Computed properties of CsTaAsPO8 (Cm)

CsTaAsPO8 was built from CsTaP2O8 (C2/m) by replacing 50% of the P by As in an ordered pattern.

How was it computed?
HSE06: hybrid DFT (VASP), gave the structure
r2SCAN: meta-GGA DFT (VASP), relaxed for itself
SevenNet-l3i5: machine-learned potential, relaxed for itself

Computing times, on virtual CPUs of a shared Intel Xeon server
Method | k-points | One run
HSE06 (VASP) | 3×3×2 | 5 min on 8 CPUs
r2SCAN (VASP) | 6×6×3 | 4.9 min on 2 CPUs
r2SCAN+rVV10 (VASP) | 6×6×3 | 3.2 min on 8 CPUs
mTASK (VASP) | 6×6×3 | 6.1 min on 1 CPU
DD-PBE0 (VASP) | 4×4×2 | 11 min on 16 CPUs
SevenNet-l3i5 | n/a | under 1 s on 1 CPU
One run is the wall time to compute the 12-atom cell from scratch, at fixed geometry with those k-points, plus any analysis of its bands, orbitals and charges, which differs between methods. One run of DD-PBE0 (VASP) leaves out the run for its permittivity. Semilocal runs correct the energies, forces and stresses of HSE06 (VASP) for a coarse k-mesh, and a single run's time leaves them out.

The formation energy's elemental references include orthorhombic P. The HSE06 k-mesh is coarse, which can put its gap about 0.05 eV off.

What does the calculation predict?
Property | Method and value
Band gap (eV) | HSE06 gives 5.19, r2SCAN gives 3.84
Formation energy (eV/atom) | HSE06 gives −2.295, r2SCAN gives −2.381, SevenNet-l3i5 gives −2.167
Volume per atom (Å³) | HSE06 gives 17.91, r2SCAN gives 17.31, SevenNet-l3i5 gives 18.28
Harmonic-mean electron mass (m_e) | r2SCAN gives 1.736
Harmonic-mean hole mass (m_e) | HSE06 gives 4.28

In HSE06 the gap is nearly direct; the conduction edge is mainly Ta d. The hybrid DD-PBE0 in the program VASP disagrees on the band gap, giving 6.75 eV.

What is known of its stability?
At 0 K, PBEsol in the program VASP finds a vibration that is very soft or unstable.

Where are the atoms?
The crystal is monoclinic (Cm). Its primitive cell in extended XYZ format, in Å:
12
Lattice="4.4203 -2.6746 0.0079 4.4203 2.6746 0.0079 -0.4969 0 9.0866" pbc="T T T"
O 1.573 0 5.116
O 6.782 0 3.765
O 2.333 0 7.851
O 5.876 0 1.402
O 4.688 -1.239 3.239
O 3.747 1.35 5.88
O 3.747 -1.35 5.88
O 4.688 1.239 3.239
As 2.798 0 6.289
P 5.533 0 2.834
Cs 8.795 0 0.089
Ta 8.59 0 4.502